ErCo2BP (Cmcm)

The starting structure is that of CeRu2CP (Cmcm), with Ce replaced by Er, Ru replaced by Co, and C replaced by B.

VASP relaxed the atoms and the lattice in PBE, with PBE PAW potentials (B, P, Co, Er_3), a 520 eV cutoff, Gaussian smearing of 0.1 eV and 8×8×4 k-points along the computed cell's own vectors. The spins are collinear and spin–orbit coupling is left out, so no moment has an orbital part. An atom's moment is the part within a sphere round it, so the atoms' moments needn't add up to the cell's.

Computing times, on virtual CPUs of a shared Intel Xeon server
Method | k-points | Work | Runs | Total CPU time
PBE (VASP) | 8×8×4 | 1 cell of 10 atoms, relaxed | 6 | 88 min
A total includes any relaxation, mostly from another method's geometry, and further runs for band edges, spin states, other properties or references, whose cells and meshes can differ.

The 4f electrons of Er are frozen in the core, as in Er³⁺, so no computed moment includes theirs. By Hund's rules the free ion has 9 μB, from spin and orbit together, and a crystal's field can lower that. The PBE formation energy is against the pure elements, each relaxed by the same method, and has no fitted corrections. In a test on known compounds, such values lay typically 0.05 eV per atom from measured enthalpies, and over 0.18 in one case of ten. It doesn't show whether the crystal is stable against other compounds.

The crystal is orthorhombic, Cmcm (No. 63), with a = 3.719 Å, b = 10.406 Å, c = 6.645 Å. These and the sites are of the conventional cell, and the computed one has 10 atoms.

Element | Site | Position | Spin moment in PBE, without the 4f electrons of Er (μB)
B | 4b | 0, 1/2, 0 | 0.00
P | 4c | 0, 0.2298, 3/4 | 0.00
Co | 8f | 0, 0.3287, 0.0569 | 0.00
Er | 4c | 0, 0.0514, 1/4 | 0.00

Net spin moment of the 10-atom cell, without the 4f electrons of Er: PBE gives 0.00 μB
Formation energy: PBE gives −0.714 eV/atom
Volume: PBE gives 12.86 Å³ per atom

In PBE the state given has no atom with a moment of 0.1 μB or more, and no gap or one of under 0.1 eV. Its spins started with sizes of 2.5 μB on Co. The crystal was first relaxed from a start with parallel spins, and two other patterns of signs were then tried at that geometry. Both ended with much the same moments as the first. An order that wasn't tried may lie lower. The relaxation kept the symmetry of the atoms and their starting spins. Any distortions of under 0.02 Å were then averaged out.